Relaxed structures: Ni3Sn

In Ni3Sn, one Ni atom in 24 was replaced by Ti, V or W. All runs used one cell of 32 atoms, in which the atoms and the lattice relaxed.

Ni3Sn (Pm-3m), relaxed in HSEsol:
{"group": "Pm-3m", "cell": {"a": 3.645}, "sites": [["Ni", "3c", 0, 0.5, 0.5], ["Sn", "1a", 0, 0, 0]]}

Ti substituting for Ni in Ni3Sn (Pm-3m), 1 in 24, relaxed in r2SCAN:
{"group": "P4/mmm", "cell": {"a": 7.467, "c": 7.326}, "sites": [["Ni", "1b", 0, 0, 0.5], ["Ni", "1c", 0.5, 0.5, 0], ["Ni", "1d", 0.5, 0.5, 0.5], ["Ni", "2e", 0, 0.5, 0.5], ["Ni", "2f", 0, 0.5, 0], ["Ni", "8s", 0, 0.2525, 0.2426], ["Ni", "8t", 0.2487, 0.5, 0.2564], ["Sn", "4j", 0.262, 0.262, 0], ["Sn", "4k", 0.2466, 0.2466, 0.5], ["Ti", "1a", 0, 0, 0]]}

Ti substituting for Ni in Ni3Sn (Pm-3m), 1 in 24, relaxed in PBEsol:
{"group": "P4/mmm", "cell": {"a": 7.439, "c": 7.309}, "sites": [["Ni", "1b", 0, 0, 0.5], ["Ni", "1c", 0.5, 0.5, 0], ["Ni", "1d", 0.5, 0.5, 0.5], ["Ni", "2e", 0, 0.5, 0.5], ["Ni", "2f", 0, 0.5, 0], ["Ni", "8s", 0, 0.2523, 0.2431], ["Ni", "8t", 0.2487, 0.5, 0.2562], ["Sn", "4j", 0.2615, 0.2615, 0], ["Sn", "4k", 0.2468, 0.2468, 0.5], ["Ti", "1a", 0, 0, 0]]}

Ti substituting for Ni in Ni3Sn (Pm-3m), 1 in 24, relaxed in r2SCAN+rVV10:
{"group": "P4/mmm", "cell": {"a": 7.44, "c": 7.301}, "sites": [["Ni", "1b", 0, 0, 0.5], ["Ni", "1c", 0.5, 0.5, 0], ["Ni", "1d", 0.5, 0.5, 0.5], ["Ni", "2e", 0, 0.5, 0.5], ["Ni", "2f", 0, 0.5, 0], ["Ni", "8s", 0, 0.2526, 0.2428], ["Ni", "8t", 0.2488, 0.5, 0.2564], ["Sn", "4j", 0.2619, 0.2619, 0], ["Sn", "4k", 0.2466, 0.2466, 0.5], ["Ti", "1a", 0, 0, 0]]}

Ti substituting for Ni in Ni3Sn (Pm-3m), 1 in 24, relaxed in HSEsol:
{"group": "P4/mmm", "cell": {"a": 7.398, "c": 7.211}, "sites": [["Ni", "1b", 0, 0, 0.5], ["Ni", "1c", 0.5, 0.5, 0], ["Ni", "1d", 0.5, 0.5, 0.5], ["Ni", "2e", 0, 0.5, 0.5], ["Ni", "2f", 0, 0.5, 0], ["Ni", "8s", 0, 0.251, 0.2401], ["Ni", "8t", 0.2486, 0.5, 0.2574], ["Sn", "4j", 0.2638, 0.2638, 0], ["Sn", "4k", 0.2457, 0.2457, 0.5], ["Ti", "1a", 0, 0, 0]]}

Ti substituting for Ni in Ni3Sn (Pm-3m), 1 in 24, relaxed in HSE06:
{"group": "P4/mmm", "cell": {"a": 7.477, "c": 7.285}, "sites": [["Ni", "1b", 0, 0, 0.5], ["Ni", "1c", 0.5, 0.5, 0], ["Ni", "1d", 0.5, 0.5, 0.5], ["Ni", "2e", 0, 0.5, 0.5], ["Ni", "2f", 0, 0.5, 0], ["Ni", "8s", 0, 0.2506, 0.2396], ["Ni", "8t", 0.2484, 0.5, 0.2575], ["Sn", "4j", 0.264, 0.264, 0], ["Sn", "4k", 0.2457, 0.2457, 0.5], ["Ti", "1a", 0, 0, 0]]}

V substituting for Ni in Ni3Sn (Pm-3m), 1 in 24, spin-polarized, relaxed in r2SCAN:
{"group": "P4/mmm", "cell": {"a": 7.441, "c": 7.342}, "sites": [["Ni", "1b", 0, 0, 0.5], ["Ni", "1c", 0.5, 0.5, 0], ["Ni", "1d", 0.5, 0.5, 0.5], ["Ni", "2e", 0, 0.5, 0.5], ["Ni", "2f", 0, 0.5, 0], ["Ni", "8s", 0, 0.2516, 0.2448], ["Ni", "8t", 0.2492, 0.5, 0.2546], ["Sn", "4j", 0.2586, 0.2586, 0], ["Sn", "4k", 0.2475, 0.2475, 0.5], ["V", "1a", 0, 0, 0]]}

V substituting for Ni in Ni3Sn (Pm-3m), 1 in 24, spin-polarized, relaxed in PBEsol:
{"group": "P4/mmm", "cell": {"a": 7.411, "c": 7.322}, "sites": [["Ni", "1b", 0, 0, 0.5], ["Ni", "1c", 0.5, 0.5, 0], ["Ni", "1d", 0.5, 0.5, 0.5], ["Ni", "2e", 0, 0.5, 0.5], ["Ni", "2f", 0, 0.5, 0], ["Ni", "8s", 0, 0.2503, 0.2441], ["Ni", "8t", 0.2488, 0.5, 0.2545], ["Sn", "4j", 0.2584, 0.2584, 0], ["Sn", "4k", 0.2476, 0.2476, 0.5], ["V", "1a", 0, 0, 0]]}

V substituting for Ni in Ni3Sn (Pm-3m), 1 in 24, spin-polarized, relaxed in r2SCAN+rVV10:
{"group": "P4/mmm", "cell": {"a": 7.415, "c": 7.314}, "sites": [["Ni", "1b", 0, 0, 0.5], ["Ni", "1c", 0.5, 0.5, 0], ["Ni", "1d", 0.5, 0.5, 0.5], ["Ni", "2e", 0, 0.5, 0.5], ["Ni", "2f", 0, 0.5, 0], ["Ni", "8s", 0, 0.2516, 0.2448], ["Ni", "8t", 0.2492, 0.5, 0.2546], ["Sn", "4j", 0.2586, 0.2586, 0], ["Sn", "4k", 0.2474, 0.2474, 0.5], ["V", "1a", 0, 0, 0]]}

V substituting for Ni in Ni3Sn (Pm-3m), 1 in 24, spin-polarized, relaxed in HSEsol (doubtful):
{"group": "P4/mmm", "cell": {"a": 7.401, "c": 7.286}, "sites": [["Ni", "1b", 0, 0, 0.5], ["Ni", "1c", 0.5, 0.5, 0], ["Ni", "1d", 0.5, 0.5, 0.5], ["Ni", "2e", 0, 0.5, 0.5], ["Ni", "2f", 0, 0.5, 0], ["Ni", "8s", 0, 0.2516, 0.2476], ["Ni", "8t", 0.2499, 0.5, 0.2535], ["Sn", "4j", 0.2581, 0.2581, 0], ["Sn", "4k", 0.25, 0.25, 0.5], ["V", "1a", 0, 0, 0]]}

V substituting for Ni in Ni3Sn (Pm-3m), 1 in 24, spin-polarized, relaxed in HSE06 (doubtful):
{"group": "P4/mmm", "cell": {"a": 7.571, "c": 7.272}, "sites": [["Ni", "1b", 0, 0, 0.5], ["Ni", "1c", 0.5, 0.5, 0], ["Ni", "1d", 0.5, 0.5, 0.5], ["Ni", "2e", 0, 0.5, 0.5], ["Ni", "2f", 0, 0.5, 0], ["Ni", "8s", 0, 0.2537, 0.2477], ["Ni", "8t", 0.2522, 0.5, 0.2533], ["Sn", "4j", 0.2565, 0.2565, 0], ["Sn", "4k", 0.2487, 0.2487, 0.5], ["V", "1a", 0, 0, 0]]}

W substituting for Ni in Ni3Sn (Pm-3m), 1 in 24, relaxed in r2SCAN:
{"group": "P4/mmm", "cell": {"a": 7.468, "c": 7.338}, "sites": [["Ni", "1b", 0, 0, 0.5], ["Ni", "1c", 0.5, 0.5, 0], ["Ni", "1d", 0.5, 0.5, 0.5], ["Ni", "2e", 0, 0.5, 0.5], ["Ni", "2f", 0, 0.5, 0], ["Ni", "8s", 0, 0.2515, 0.2441], ["Ni", "8t", 0.2483, 0.5, 0.2561], ["Sn", "4j", 0.262, 0.262, 0], ["Sn", "4k", 0.2474, 0.2474, 0.5], ["W", "1a", 0, 0, 0]]}

W substituting for Ni in Ni3Sn (Pm-3m), 1 in 24, relaxed in PBEsol:
{"group": "P4/mmm", "cell": {"a": 7.441, "c": 7.323}, "sites": [["Ni", "1b", 0, 0, 0.5], ["Ni", "1c", 0.5, 0.5, 0], ["Ni", "1d", 0.5, 0.5, 0.5], ["Ni", "2e", 0, 0.5, 0.5], ["Ni", "2f", 0, 0.5, 0], ["Ni", "8s", 0, 0.2514, 0.2446], ["Ni", "8t", 0.2484, 0.5, 0.2559], ["Sn", "4j", 0.2616, 0.2616, 0], ["Sn", "4k", 0.2476, 0.2476, 0.5], ["W", "1a", 0, 0, 0]]}

W substituting for Ni in Ni3Sn (Pm-3m), 1 in 24, relaxed in r2SCAN+rVV10:
{"group": "P4/mmm", "cell": {"a": 7.441, "c": 7.312}, "sites": [["Ni", "1b", 0, 0, 0.5], ["Ni", "1c", 0.5, 0.5, 0], ["Ni", "1d", 0.5, 0.5, 0.5], ["Ni", "2e", 0, 0.5, 0.5], ["Ni", "2f", 0, 0.5, 0], ["Ni", "8s", 0, 0.2517, 0.2443], ["Ni", "8t", 0.2484, 0.5, 0.2561], ["Sn", "4j", 0.2619, 0.2619, 0], ["Sn", "4k", 0.2474, 0.2474, 0.5], ["W", "1a", 0, 0, 0]]}

W substituting for Ni in Ni3Sn (Pm-3m), 1 in 24, relaxed in HSEsol:
{"group": "P4/mmm", "cell": {"a": 7.383, "c": 7.256}, "sites": [["Ni", "1b", 0, 0, 0.5], ["Ni", "1c", 0.5, 0.5, 0], ["Ni", "1d", 0.5, 0.5, 0.5], ["Ni", "2e", 0, 0.5, 0.5], ["Ni", "2f", 0, 0.5, 0], ["Ni", "8s", 0, 0.2501, 0.2445], ["Ni", "8t", 0.248, 0.5, 0.256], ["Sn", "4j", 0.2627, 0.2627, 0], ["Sn", "4k", 0.2477, 0.2477, 0.5], ["W", "1a", 0, 0, 0]]}

W substituting for Ni in Ni3Sn (Pm-3m), 1 in 24, relaxed in HSE06:
{"group": "P4/mmm", "cell": {"a": 7.459, "c": 7.331}, "sites": [["Ni", "1b", 0, 0, 0.5], ["Ni", "1c", 0.5, 0.5, 0], ["Ni", "1d", 0.5, 0.5, 0.5], ["Ni", "2e", 0, 0.5, 0.5], ["Ni", "2f", 0, 0.5, 0], ["Ni", "8s", 0, 0.2495, 0.2441], ["Ni", "8t", 0.248, 0.5, 0.2559], ["Sn", "4j", 0.2626, 0.2626, 0], ["Sn", "4k", 0.2477, 0.2477, 0.5], ["W", "1a", 0, 0, 0]]}
